Relaxed structures: MgZr2

In MgZr2, one Zr atom in 24 was replaced by Na, Sc or Hf. All runs used one cell of 36 atoms, in which the atoms and the lattice relaxed.

MgZr2 (C2/m), relaxed in r2SCAN:
{"group": "C2/m", "cell": {"a": 5.603, "b": 3.238, "c": 7.998, "beta": 103.5}, "sites": [["Mg", "2a", 0, 0, 0], ["Zr", "4i", 0.2196, 0, 0.6579]]}

MgZr2 (C2/m), relaxed in HSE06:
{"group": "C2/m", "cell": {"a": 5.615, "b": 3.245, "c": 7.969, "beta": 103.64}, "sites": [["Mg", "2a", 0, 0, 0], ["Zr", "4i", 0.2189, 0, 0.6569]]}

MgZr2 (C2/m), relaxed in HISS:
{"group": "C2/m", "cell": {"a": 5.62, "b": 3.254, "c": 7.981, "beta": 103.55}, "sites": [["Mg", "2a", 0, 0, 0], ["Zr", "4i", 0.22, 0, 0.6568]]}

Na substituting for Zr in MgZr2 (C2/m), 1 in 24, relaxed in r2SCAN:
36
Lattice="4.8339 8.3726 0 1.623 -6.5188 -7.8245 -9.7004 5.6005 -0.0029" pbc="T T T"
Mg -1.608 -0.981 -7.8
Mg 0.045 1.883 -7.8
Mg -3.235 7.449 -7.783
Zr 1.623 -2.789 -5.179
Zr -3.213 0.029 -5.178
Zr 0.014 -0.008 -5.151
Zr 3.227 -0.012 -5.179
Zr -4.832 2.79 -5.176
Zr -1.632 2.768 -5.178
Zr 0.004 5.579 -5.181
Zr 1.605 2.803 -5.149
Zr 4.866 2.772 -5.118
Zr -3.24 5.615 -5.112
Zr 3.209 5.581 -5.149
Zr -1.649 8.372 -5.112
Zr -1.618 -0.915 -2.682
Zr -6.464 1.938 -2.703
Zr -3.254 1.879 -2.697
Zr -0.016 1.859 -2.682
Zr -4.91 4.63 -2.703
Zr -1.577 4.617 -2.72
Zr -8.091 4.671 -2.663
Zr 1.605 4.655 -2.667
Zr -6.523 7.437 -2.721
Zr 0.046 7.43 -2.72
Zr -4.868 10.303 -2.721
Na -3.237 7.451 -2.419
Mg -4.858 2.805 -0.019
Mg -1.624 2.777 -0.007
Mg -6.466 5.619 -0.005
Mg -0.028 5.598 -0.024
Mg -8.092 8.375 -0.004
Mg -4.897 8.409 -0.005
Mg 1.617 8.39 -0.007
Mg -6.465 11.193 -0.004
Mg -3.265 11.163 -0.005

Na substituting for Zr in MgZr2 (C2/m), 1 in 24, relaxed in PBEsol:
36
Lattice="4.7491 8.2256 0 1.5965 -6.4055 -7.7812 -9.5441 5.5103 -0.0092" pbc="T T T"
Mg -1.583 -0.961 -7.757
Mg 0.041 1.852 -7.757
Mg -3.189 7.325 -7.74
Zr 1.6 -2.746 -5.16
Zr -3.157 0.028 -5.16
Zr 3.178 -0.013 -5.16
Zr -4.76 2.748 -5.157
Zr -1.603 2.721 -5.16
Zr -0.003 5.486 -5.166
Zr 0.016 -0.009 -5.124
Zr 4.786 2.721 -5.082
Zr 1.571 2.754 -5.124
Zr -3.19 5.516 -5.083
Zr 3.15 5.488 -5.124
Zr -1.623 8.23 -5.083
Zr -1.592 -0.894 -2.656
Zr -0.022 1.826 -2.656
Zr -6.361 1.916 -2.688
Zr -3.205 1.85 -2.691
Zr -1.552 4.531 -2.709
Zr -4.84 4.551 -2.688
Zr 1.567 4.579 -2.651
Zr -6.434 7.315 -2.717
Zr 0.05 7.304 -2.709
Zr -4.803 10.14 -2.717
Zr -7.963 4.597 -2.648
Na -3.19 7.325 -2.406
Mg -1.602 2.729 -0.008
Mg -4.778 2.758 -0.024
Mg -6.363 5.529 -0.011
Mg -0.03 5.501 -0.028
Mg -7.965 8.241 -0.011
Mg 1.584 8.248 -0.008
Mg -4.823 8.268 -0.012
Mg -6.37 11.003 -0.011
Mg -3.22 10.972 -0.011

Na substituting for Zr in MgZr2 (C2/m), 1 in 24, relaxed in HSE06:
36
Lattice="4.8539 8.4071 0 1.6243 -6.5425 -7.7853 -9.7266 5.6156 -0.0024" pbc="T T T"
Mg -1.615 -0.982 -7.766
Mg -6.489 1.86 -7.786
Mg 0.042 1.89 -7.766
Mg -4.855 4.69 -7.786
Mg -3.236 7.473 -7.736
Zr 1.625 -2.795 -5.143
Zr -3.222 0.023 -5.142
Zr 0.006 -0.004 -5.124
Zr 3.233 -0.01 -5.143
Zr -4.853 2.802 -5.134
Zr -1.631 2.778 -5.142
Zr 1.606 2.811 -5.116
Zr 4.883 2.786 -5.091
Zr -3.249 5.635 -5.085
Zr 0.008 5.6 -5.147
Zr 3.223 5.611 -5.116
Zr -1.651 8.403 -5.085
Zr -1.616 -0.919 -2.677
Zr -6.485 1.933 -2.694
Zr -3.257 1.88 -2.689
Zr -0.012 1.859 -2.677
Zr -4.917 4.65 -2.694
Zr -1.581 4.638 -2.712
Zr -8.113 4.684 -2.664
Zr 1.617 4.671 -2.665
Zr -6.533 7.46 -2.71
Zr 0.047 7.457 -2.712
Zr -4.873 10.335 -2.71
Na -3.242 7.476 -2.416
Mg -4.874 2.814 -0.019
Mg -1.623 2.787 -0.006
Mg -6.479 5.636 -0.005
Mg -0.029 5.622 -0.025
Mg -4.905 8.437 -0.002
Mg 1.629 8.419 -0.006
Mg -3.267 11.2 -0.005

Sc substituting for Zr in MgZr2 (C2/m), 1 in 24, relaxed in r2SCAN:
36
Lattice="4.8553 8.4096 0 1.6167 -6.5398 -7.7853 -9.7068 5.6043 -0.0002" pbc="T T T"
Mg -0.001 -3.744 -7.784
Mg -1.619 -0.949 -7.783
Mg -6.472 1.866 -7.784
Mg 0.013 1.877 -7.783
Mg 3.242 1.873 -7.784
Mg -4.852 4.672 -7.784
Mg -3.232 7.472 -7.771
Zr 1.615 -2.795 -5.127
Zr -3.235 -0.002 -5.127
Zr -0.003 0.002 -5.125
Zr 3.228 -0.001 -5.127
Zr -4.847 2.799 -5.123
Zr -1.616 2.803 -5.127
Zr 1.616 2.799 -5.119
Zr 4.867 2.797 -5.104
Zr -3.236 5.614 -5.106
Zr 0.002 5.605 -5.127
Zr 3.239 5.61 -5.119
Zr -1.625 8.405 -5.106
Zr -1.616 -0.931 -2.662
Zr -6.472 1.876 -2.674
Zr -3.231 1.865 -2.673
Zr -0.002 1.865 -2.662
Zr -8.098 4.675 -2.663
Zr -4.86 4.667 -2.674
Zr -1.615 4.662 -2.675
Zr 1.618 4.672 -2.668
Zr -6.475 7.469 -2.674
Zr 0.011 7.477 -2.675
Zr -4.851 10.282 -2.674
Sc -3.231 7.472 -2.62
Mg -4.853 2.802 -0.006
Mg -6.47 5.612 -0.001
Mg -0.009 5.611 -0.007
Mg -4.86 8.413 0
Mg -3.24 11.207 -0.001

Sc substituting for Zr in MgZr2 (C2/m), 1 in 24, relaxed in PBEsol:
36
Lattice="4.7728 8.2667 0 1.5915 -6.43 -7.736 -9.5557 5.517 -0.0059" pbc="T T T"
Mg -0.003 -3.68 -7.735
Mg 3.182 -3.674 -7.733
Mg -1.594 -0.932 -7.738
Mg 4.773 -0.919 -7.733
Mg 0.01 1.847 -7.738
Mg 3.185 1.842 -7.735
Mg -3.187 7.351 -7.723
Zr 1.59 -2.748 -5.099
Zr -3.18 -0.001 -5.104
Zr -0.006 0.003 -5.097
Zr 3.175 -0.003 -5.099
Zr 4.788 2.747 -5.07
Zr -4.773 2.756 -5.099
Zr -1.59 2.755 -5.104
Zr 1.585 2.753 -5.09
Zr -3.189 5.525 -5.076
Zr -0.003 5.513 -5.106
Zr 3.181 5.518 -5.09
Zr -1.607 8.266 -5.076
Zr -3.179 1.835 -2.658
Zr -6.371 1.855 -2.66
Zr -4.792 4.59 -2.66
Zr -1.592 4.582 -2.661
Zr 1.584 4.596 -2.65
Zr -6.383 7.352 -2.662
Zr 0.009 7.354 -2.661
Zr -4.786 10.119 -2.662
Zr -1.592 -0.912 -2.638
Zr -0.006 1.835 -2.638
Zr -7.975 4.604 -2.647
Sc -3.186 7.351 -2.603
Mg -4.776 2.758 -0.009
Mg -6.37 5.523 -0.007
Mg -0.013 5.519 -0.011
Mg -4.788 8.276 -0.006
Mg -3.196 11.022 -0.007

Sc substituting for Zr in MgZr2 (C2/m), 1 in 24, relaxed in HSE06:
36
Lattice="4.8688 8.433 0 1.6169 -6.5555 -7.7562 -9.724 5.6142 -0.0005" pbc="T T T"
Mg -0.002 -3.752 -7.755
Mg 3.239 -3.745 -7.755
Mg -1.623 -0.952 -7.753
Mg 4.863 -0.932 -7.755
Mg -3.251 1.877 -7.753
Mg 0.013 1.882 -7.753
Mg 3.249 1.878 -7.755
Mg -3.234 7.489 -7.74
Zr 1.615 -2.8 -5.099
Zr -3.243 -0.004 -5.1
Zr -0.004 0.003 -5.101
Zr 3.233 0.001 -5.099
Zr -4.858 2.805 -5.094
Zr -1.618 2.81 -5.1
Zr 1.617 2.807 -5.093
Zr 4.877 2.806 -5.081
Zr -3.239 5.63 -5.085
Zr -0.001 5.623 -5.1
Zr 3.246 5.629 -5.093
Zr -1.627 8.423 -5.085
Zr -1.617 -0.933 -2.659
Zr -6.485 1.873 -2.673
Zr -3.232 1.866 -2.668
Zr -0.001 1.866 -2.659
Zr -8.111 4.683 -2.659
Zr -4.864 4.68 -2.673
Zr -1.616 4.675 -2.672
Zr 1.626 4.683 -2.666
Zr -6.481 7.486 -2.671
Zr 0.012 7.495 -2.672
Zr -4.855 10.302 -2.671
Sc -3.233 7.489 -2.622
Mg -4.863 2.808 -0.006
Mg -6.478 5.623 -0.002
Mg -0.008 5.627 -0.008
Mg -3.24 11.232 -0.002

Hf substituting for Zr in MgZr2 (C2/m), 1 in 24, relaxed in r2SCAN:
36
Lattice="4.8559 8.4107 0 1.613 -6.5384 -7.7706 -9.7 5.6003 -0.001" pbc="T T T"
Mg -4.857 -0.937 -7.77
Mg -1.617 4.675 -7.77
Zr 1.612 -2.792 -5.115
Zr -3.239 -0.005 -5.111
Zr -0.007 0.004 -5.118
Zr 3.224 0 -5.115
Zr -4.853 2.802 -5.107
Zr -1.615 2.808 -5.111
Zr 1.619 2.801 -5.111
Zr 4.866 2.798 -5.105
Zr -3.232 5.619 -5.107
Zr 0.005 5.604 -5.114
Zr 3.239 5.608 -5.111
Zr -1.626 8.4 -5.107
Zr -1.615 -0.936 -2.658
Zr -6.476 1.853 -2.662
Zr -3.227 1.863 -2.66
Zr 0.003 1.867 -2.658
Zr -8.088 4.67 -2.66
Zr -4.843 4.682 -2.662
Zr -1.621 4.681 -2.658
Zr 1.622 4.67 -2.661
Zr -6.448 7.468 -2.659
Hf -3.228 7.471 -2.659
Zr -0.008 7.474 -2.658
Zr -4.836 10.26 -2.659
Mg -0.003 0.002 -0.001
Mg -4.851 2.801 -0.003
Mg -1.616 2.803 0
Mg -3.234 5.608 -0.006
Mg 0.005 5.604 -0.002
Mg -8.076 8.403 0
Mg -4.839 8.401 -0.002
Mg -1.618 8.407 -0.006
Mg 1.621 8.409 0
Mg -6.459 11.203 0

Hf substituting for Zr in MgZr2 (C2/m), 1 in 24, relaxed in PBEsol:
36
Lattice="4.7739 8.2687 0 1.5927 -6.432 -7.7209 -9.5591 5.519 -0.0054" pbc="T T T"
Mg -6.371 1.843 -7.725
Mg -4.782 4.596 -7.725
Zr 1.591 -2.748 -5.084
Zr -3.188 -0.003 -5.084
Zr -0.007 0.004 -5.089
Zr 3.176 -0.003 -5.084
Zr 4.789 2.748 -5.074
Zr -4.782 2.761 -5.079
Zr -1.591 2.763 -5.084
Zr 1.59 2.753 -5.081
Zr -3.189 5.528 -5.08
Zr -0.002 5.514 -5.087
Zr 3.185 5.515 -5.081
Zr -1.608 8.266 -5.08
Zr -1.592 -0.916 -2.638
Zr -6.382 1.834 -2.646
Zr -3.182 1.837 -2.643
Zr -0.002 1.837 -2.638
Zr -7.975 4.604 -2.644
Zr -4.779 4.61 -2.646
Zr -1.604 4.606 -2.642
Zr 1.59 4.595 -2.644
Zr -6.363 7.355 -2.644
Hf -3.19 7.354 -2.643
Zr -0.017 7.355 -2.642
Zr -4.778 10.101 -2.644
Mg -0.002 0.001 0.001
Mg -4.78 2.76 -0.005
Mg -1.594 2.759 -0.001
Mg -6.377 5.517 -0.003
Mg -3.19 5.518 -0.008
Mg -0.002 5.513 -0.004
Mg -4.777 8.27 -0.005
Mg -1.6 8.273 -0.008
Mg 1.588 8.27 -0.001
Mg -3.192 11.032 -0.003

Hf substituting for Zr in MgZr2 (C2/m), 1 in 24, relaxed in HSE06:
36
Lattice="4.8684 8.4323 0 1.6142 -6.5535 -7.7435 -9.7152 5.6091 0.0008" pbc="T T T"
Mg -3.234 1.867 -7.742
Zr 1.612 -2.798 -5.09
Zr -3.245 -0.006 -5.086
Zr -0.006 0.003 -5.093
Zr 3.229 0.003 -5.09
Zr -4.861 2.806 -5.081
Zr -1.617 2.813 -5.086
Zr 1.621 2.809 -5.087
Zr 4.872 2.808 -5.083
Zr -3.236 5.628 -5.084
Zr 0.005 5.619 -5.088
Zr 3.246 5.624 -5.087
Zr -1.624 8.421 -5.084
Zr -1.616 -0.938 -2.654
Zr -6.483 1.855 -2.658
Zr -3.23 1.865 -2.656
Zr 0.005 1.868 -2.654
Zr -8.099 4.676 -2.655
Zr -4.848 4.687 -2.658
Zr -1.619 4.687 -2.655
Zr 1.629 4.681 -2.658
Zr -6.458 7.483 -2.655
Hf -3.229 7.486 -2.656
Zr 0 7.491 -2.655
Zr -4.841 10.284 -2.655
Mg -0.003 0.002 0
Mg -4.859 2.805 -0.002
Mg -1.618 2.808 0
Mg -6.478 5.612 0.001
Mg -3.237 5.617 -0.002
Mg 0.007 5.617 -0.001
Mg -8.089 8.419 0.001
Mg -1.614 8.427 -0.002
Mg 1.628 8.429 0
Mg -6.467 11.227 0.001
Mg -3.231 11.237 0.001

Hf substituting for Zr in MgZr2 (C2/m), 1 in 24, relaxed in HISS:
36
Lattice="4.8793 8.4512 0 1.6184 -6.5685 -7.7511 -9.7366 5.6214 0.002" pbc="T T T"
Mg -4.874 -0.945 -7.749
Mg -1.619 4.694 -7.749
Zr 1.617 -2.806 -5.093
Zr -3.253 -0.005 -5.087
Zr -0.005 0.003 -5.093
Zr 3.238 0.002 -5.093
Zr -4.871 2.812 -5.084
Zr -1.622 2.819 -5.087
Zr 1.626 2.815 -5.089
Zr 4.884 2.815 -5.086
Zr -3.243 5.641 -5.086
Zr 0.006 5.631 -5.09
Zr 3.254 5.635 -5.089
Zr -1.627 8.439 -5.086
Zr -1.62 -0.941 -2.66
Zr -6.497 1.859 -2.661
Zr -3.238 1.87 -2.659
Zr 0.005 1.874 -2.66
Zr -8.115 4.685 -2.659
Zr -4.858 4.698 -2.661
Zr -1.622 4.698 -2.659
Zr 1.633 4.692 -2.662
Zr -6.472 7.499 -2.659
Hf -3.235 7.502 -2.662
Zr -0.001 7.507 -2.659
Zr -4.851 10.306 -2.659
Mg -0.003 0.002 0
Mg -4.87 2.812 0
Mg -1.621 2.815 0
Mg -3.244 5.631 -0.002
Mg 0.008 5.629 0
Mg -8.106 8.437 0.002
Mg -4.858 8.439 0.001
Mg -1.619 8.445 -0.002
Mg 1.631 8.448 0
Mg -6.481 11.252 0.002
